Relaxed structures: AgCuTeO

Films of AgCuTeO with (100) faces were cut to different thicknesses. Each has the bulk's composition, and bare surfaces. Indices refer to the conventional cell of the ordered crystal (P4/nmm). The in-plane lattice was held at the bulk's, and all atoms relaxed.

AgCuTeO (P4/nmm), relaxed in PBEsol (VASP):
{"group": "P4/nmm", "origin": 2, "cell": {"a": 3.753, "c": 10.491}, "sites": [["Ag", "2c", 0.25, 0.25, 0.5813], ["Cu", "2c", 0.25, 0.25, 0.0462], ["O", "2a", 0.25, 0.75, 0], ["Te", "2c", 0.25, 0.25, 0.31]]}

AgCuTeO (P4/nmm), relaxed in SG4 (VASP):
{"group": "P4/nmm", "origin": 2, "cell": {"a": 3.746, "c": 10.514}, "sites": [["Ag", "2c", 0.25, 0.25, 0.5799], ["Cu", "2c", 0.25, 0.25, 0.0467], ["O", "2a", 0.25, 0.75, 0], ["Te", "2c", 0.25, 0.25, 0.3096]]}

The (100) surface of AgCuTeO (P4/nmm), 3.8 Å film, relaxed in r2SCAN (VASP):
8
Lattice="3.7881 0 0 0 10.7764 0 0 0 14.8764" pbc="T T F"
Te 0 3.217 5.879
O 1.894 0.759 7.116
Cu 0 0.995 7.058
Ag 1.894 4.481 7.236
Ag 0 6.295 7.641
Cu 1.894 9.781 7.818
O 0 10.018 7.76
Te 1.894 7.559 8.997

The (100) surface of AgCuTeO (P4/nmm), 3.8 Å film, relaxed in PBEsol (VASP):
8
Lattice="3.7527 0 0 0 10.4913 0 0 0 14.8764" pbc="T T F"
Te 0 3.15 5.799
O 1.876 0.706 7
Cu 0 0.991 7.037
Ag 1.876 4.375 7.167
Ag 0 6.117 7.71
Cu 1.876 9.5 7.839
O 0 9.786 7.876
Te 1.876 7.341 9.078

The (100) surface of AgCuTeO (P4/nmm), 3.8 Å film, relaxed in SG4 (VASP):
8
Lattice="3.7465 0 0 0 10.5153 0 0 0 14.8764" pbc="T T F"
Te 0 3.185 5.841
O 1.873 0.712 7.013
Cu 0 1 7.047
Ag 1.873 4.348 7.277
Ag 0 6.167 7.6
Cu 1.873 9.515 7.829
O 0 9.803 7.864
Te 1.873 7.33 9.035

The (100) surface of AgCuTeO (P4/nmm), 5.6 Å film, relaxed in r2SCAN (VASP):
12
Lattice="3.7881 0 0 0 10.7764 0 0 0 16.7527" pbc="T T F"
Te 0 3.358 6.373
O 1.894 0.324 6.531
Cu 0 0.696 6.509
Ag 0 6.024 6.99
Cu 1.894 0.009 8.376
Ag 1.894 3.325 8.376
Te 1.894 7.569 8.376
O 0 10.726 8.376
Ag 0 6.024 9.763
O 1.894 0.324 10.222
Cu 0 0.696 10.243
Te 0 3.358 10.38

The (100) surface of AgCuTeO (P4/nmm), 5.6 Å film, relaxed in PBEsol (VASP):
12
Lattice="3.7527 0 0 0 10.4913 0 0 0 16.7527" pbc="T T F"
Te 0 3.273 6.359
O 1.876 0.301 6.528
Cu 0 0.674 6.529
Ag 0 5.897 7.007
Ag 1.876 3.327 8.376
Te 1.876 7.425 8.376
O 0 10.292 8.376
Cu 1.876 10.466 8.376
Ag 0 5.897 9.746
O 1.876 0.301 10.225
Cu 0 0.674 10.224
Te 0 3.273 10.393

The (100) surface of AgCuTeO (P4/nmm), 5.6 Å film, relaxed in SG4 (VASP):
12
Lattice="3.7465 0 0 0 10.5153 0 0 0 16.7527" pbc="T T F"
Te 0 3.274 6.333
O 1.873 0.313 6.528
Cu 0 0.695 6.547
Ag 0 5.889 7.003
Ag 1.873 3.367 8.376
Te 1.873 7.417 8.376
O 0 10.291 8.376
Cu 1.873 10.501 8.376
Ag 0 5.889 9.75
O 1.873 0.313 10.224
Cu 0 0.695 10.206
Te 0 3.274 10.42

The (100) surface of AgCuTeO (P4/nmm), 7.5 Å film, relaxed in r2SCAN (VASP):
16
Lattice="3.7881 0 0 0 10.7764 0 0 0 18.6291" pbc="T T F"
Te 0 3.611 6.088
Cu 0 1.345 7.2
O 1.894 1.194 7.392
Te 1.894 7.631 7.913
Ag 0 5.495 8.107
Cu 1.894 10.198 8.211
O 0 10.483 8.194
Ag 1.894 3.291 8.474
Ag 0 7.485 10.155
O 1.894 0.294 10.435
Cu 0 0.579 10.418
Ag 1.894 5.282 10.522
Te 0 3.145 10.716
O 0 9.582 11.237
Cu 1.894 9.432 11.429
Te 1.894 7.165 12.541

The (100) surface of AgCuTeO (P4/nmm), 7.5 Å film, relaxed in PBEsol (VASP) (doubtful: this method may have relaxed the cell to another structure than the given one):
16
Lattice="3.7527 0 0 0 10.4913 0 0 0 18.6291" pbc="T T F"
Te 0 3.711 5.957
Cu 0 1.318 6.784
O 1.876 1.146 6.994
O 0 10.06 7.539
Cu 1.876 9.866 7.726
Ag 1.876 3.274 8.057
Ag 0 5.468 8.079
Te 1.876 7.489 8.489
Te 0 3.002 10.14
Ag 1.876 5.024 10.55
Ag 0 7.218 10.572
Cu 0 0.626 10.903
O 1.876 0.432 11.09
O 0 9.346 11.635
Cu 1.876 9.173 11.845
Te 1.876 6.78 12.672

The (100) surface of AgCuTeO (P4/nmm), 7.5 Å film, relaxed in SG4 (VASP) (doubtful: this method may have relaxed the cell to another structure than the given one):
16
Lattice="3.7465 0 0 0 10.5153 0 0 0 18.6291" pbc="T T F"
Te 0 3.684 5.991
Cu 0 1.366 7.028
O 1.873 1.106 7.086
Ag 1.873 3.279 8.117
Ag 0 5.436 8.133
O 0 10.351 8.234
Cu 1.873 10.066 8.271
Te 1.873 7.487 8.398
Te 0 3.028 10.231
O 1.873 0.164 10.395
Cu 0 0.45 10.358
Ag 1.873 5.08 10.496
Ag 0 7.236 10.512
O 0 9.409 11.543
Cu 1.873 9.149 11.601
Te 1.873 6.831 12.638
